Relaxed structures: In3GaP4

One point defect at a time was put into In3GaP4: In-on-P antisite; Ga vacancy; In-on-Ga antisite. The perfect cell has 32 atoms. Its lattice was held, and the atoms relaxed.

A neutral In-on-P antisite in In3GaP4 (P-43m), 32-atom cell, spin-polarized, relaxed in PBEsol (Quantum ESPRESSO):
{"group": "R3m", "cell": {"a": 16.3, "c": 9.982}, "sites": [["Ga", "3a", 0, 0, 0.021], ["Ga", "9b", 0.1673, 0.3346, 0.331], ["In", "3a", 0, 0, 0.7696], ["In", "9b", 0.0877, 0.1753, 0.6559], ["In", "9b", 0.1688, 0.0844, 0.3371], ["In", "18c", 0.0005, 0.249, 0.9999], ["P", "9b", 0.0008, 0.5004, 0.7612], ["P", "9b", 0.0879, 0.1759, 0.4063], ["P", "9b", 0.1618, 0.0809, 0.0864], ["P", "18c", 0.0857, 0.4117, 0.4127]]}

A neutral Ga vacancy in In3GaP4 (P-43m), 32-atom cell, spin-polarized, relaxed in PBEsol (Quantum ESPRESSO):
{"group": "I-43m", "cell": {"a": 11.526}, "sites": [["Ga", "6b", 0, 0, 0.5], ["In", "24g", 0.005, 0.2459, 0.2459], ["P", "8c", 0.1091, 0.1091, 0.1091], ["P", "24g", 0.1199, 0.1199, 0.6209]]}

A neutral In-on-Ga antisite in In3GaP4 (P-43m), 32-atom cell, relaxed in PBEsol (Quantum ESPRESSO):
{"group": "I-43m", "cell": {"a": 11.526}, "sites": [["Ga", "6b", 0, 0, 0.5], ["In", "2a", 0, 0, 0], ["In", "24g", 0, 0.2524, 0.7476], ["P", "8c", 0.1268, 0.1268, 0.1268], ["P", "24g", 0.1184, 0.1184, 0.62]]}
